Crystal record: Ta2Pd5RuSi4 (I4/mmm)

Ta2Pd5RuSi4 was modelled from TaRu3Si2 (P4/mmm) by replacing 83.3% of the Ru by Pd in an ordered pattern.

The geometry is from r2SCAN (500 eV cutoff) under symmetry constraints. Values from the hybrid HISS, PBEsol and the machine-learned potential PET-MAD-S 1.6 follow a separate relaxation.

Computing times, on virtual CPUs of a shared AMD EPYC server
Method | k-points | One run
r2SCAN | 8×8×8 | 94 s on 1 CPU
PBEsol | 8×8×8 | 62 s on 1 CPU
HISS | 8×8×8 | 62 s on 16 CPUs
PET-MAD-S 1.6 | n/a | under 1 s on 1 CPU
One run is the wall time to compute the 12-atom cell from scratch, at fixed geometry with those k-points, plus any analysis of its bands, orbitals and charges, which differs between methods.

A machine-learned potential finds that this structure, once disturbed, distorts and gains at least 53 meV per atom. HISS tends to make a metal's bands too wide and its moments too large, so a GGA is often nearer to measurement. HISS is a doubly range-separated hybrid on PBE, with exact exchange only at middle range. The density of states is a broadened average over interpolated bands, and can be 20% or more from the value at the Fermi level itself.

Formation energy (eV/atom): r2SCAN gives −0.278, PBEsol gives −0.386, PET-MAD-S 1.6 gives −0.305
Volume per atom (Å³): r2SCAN gives 14.31, HISS gives 14.15, PBEsol gives 14.14, PET-MAD-S 1.6 gives 14.30
Bulk modulus (GPa): PBEsol gives 213, PET-MAD-S 1.6 gives 194
Density of states within 0.4 eV of E_F (states/eV per atom): r2SCAN gives 0.62, HISS gives 0.44, PBEsol gives 0.66
Shear modulus (GPa): PBEsol gives 48, PET-MAD-S 1.6 gives 30
Debye temperature from elasticity (K): PBEsol gives 294, PET-MAD-S 1.6 gives 234

It has no band gap in r2SCAN. It has none in HISS either.

At 0 K, r2SCAN finds no imaginary vibration at the zone centre, though PET-MAD-S 1.6 finds it unstable, with imaginary vibration in a supercell of 48 atoms (down to 39i cm⁻¹).

The crystal is tetragonal, I4/mmm (No. 139), with a = 4.108 Å, c = 20.351 Å. Its sites are Si 8g (0, 1/2, 0.0764); Pd 2b (0, 0, 1/2), 4e (0, 0, 0.3466), 4e (0, 0, 0.1448); Ru 2a (0, 0, 0); Ta 4d (0, 1/2, 1/4).